Crystal record: TaTiSe2Te2 (P3m1)

This crystal was modelled from WMoSe2Te2 (P3m1; itself made from WTe2 by substitution) by replacing Mo by Ti, then replacing W by Ta.

Method
VASP relaxed the cell in rev-vdW-DF2, with PBE PAW potentials (Ti_sv, Se, Te, Ta_pv), a 450 eV cutoff, Gaussian smearing of 0.1 eV. That geometry also served for r2SCAN+rVV10 (VASP). A copy was also relaxed with LDA (GPAW).

Computing times, on virtual CPUs of a shared server
Method | k-points | One run
rev-vdW-DF2 (VASP) | 11×11×3 | not given
LDA (GPAW) | 11×11×3 | 96 s on 2 CPUs
r2SCAN+rVV10 (VASP) | 11×11×3 | not given
One run is the wall time to compute the 6-atom cell from scratch, at fixed geometry with those k-points, plus any analysis of its bands, orbitals and charges, which differs between methods.

The density of states is a broadened average over interpolated bands, and can be 20% or more from the value at the Fermi level itself.

Structure
The crystal is trigonal, P3m1 (No. 156), with a = 3.576 Å, c = 13.409 Å. Its sites are Se 1c (2/3, 1/3, 0.8767), 1b (1/3, 2/3, 0.3716); Ti 1c (2/3, 1/3, 0.2604); Te 1b (1/3, 2/3, 0.1181), 1c (2/3, 1/3, 0.6154); Ta 1b (1/3, 2/3, 0.7579).

Properties
Formation energy (eV/atom): rev-vdW-DF2 gives −0.686
Volume per atom (Å³): rev-vdW-DF2 gives 24.75, LDA gives 23.08
Density of states at E_F (states/eV per atom): rev-vdW-DF2 gives 0.68, r2SCAN+rVV10 gives 0.54, LDA gives 0.77

It has no band gap in rev-vdW-DF2, and the states at the Fermi level are mainly Ta d and Ti d.